Tetragonal GdCo2SnGe from first principles

The starting structure is that of GdCo2Ge2 (I4/mmm), with half of the Ge replaced by Sn in one ordered arrangement.

The geometry is from PBE (VASP, 500 eV cutoff) under symmetry constraints. Values from the machine-learned potential PET-OMat-S follow a separate relaxation.

Computing times, on virtual CPUs of a shared server
Method | k-points | One run
PBE (VASP) | 10×10×10 | 6.8 min on 16 CPUs
PET-OMat-S | n/a | under 1 s on 1 CPU
One run is the wall time to compute the 5-atom cell from scratch, at fixed geometry with those k-points, plus any analysis of its bands, orbitals and charges, which differs between methods.

The density of states is a broadened average over interpolated bands, and can be 20% or more from the value at the Fermi level itself. PBE: The 4f electrons are frozen in the core as in Lu3+, so there are no 4f levels or moments; without U the 4f levels lie too near the Fermi level. The spins were started parallel, and another order may lie lower.

{"space_group": "I4mm (No. 107)", "abc_angstrom": [4.077, 4.077, 10.788], "angles": [90, 90, 90], "sites": [["Co", "4b", 0, 0.5, 0.2369], ["Ge", "2a", 0, 0, 0.633], ["Sn", "2a", 0, 0, 0.3744], ["Gd", "2a", 0, 0, 0.0189]]}

Property | PBE | PET-OMat-S
Formation energy (eV/atom) | −0.430 | −0.427
Spin moment per atom (μB) | 1.42 | n/a
Volume per atom (Å³) | 17.93 | 18.02
Bulk modulus (GPa) | n/a | 97
Density of states at E_F (states/eV per atom) | 0.74 | n/a

It has no band gap in PBE, and the states at the Fermi level are mainly Co d.

At 0 K, PET-OMat-S finds no imaginary vibration in a supercell of 40 atoms.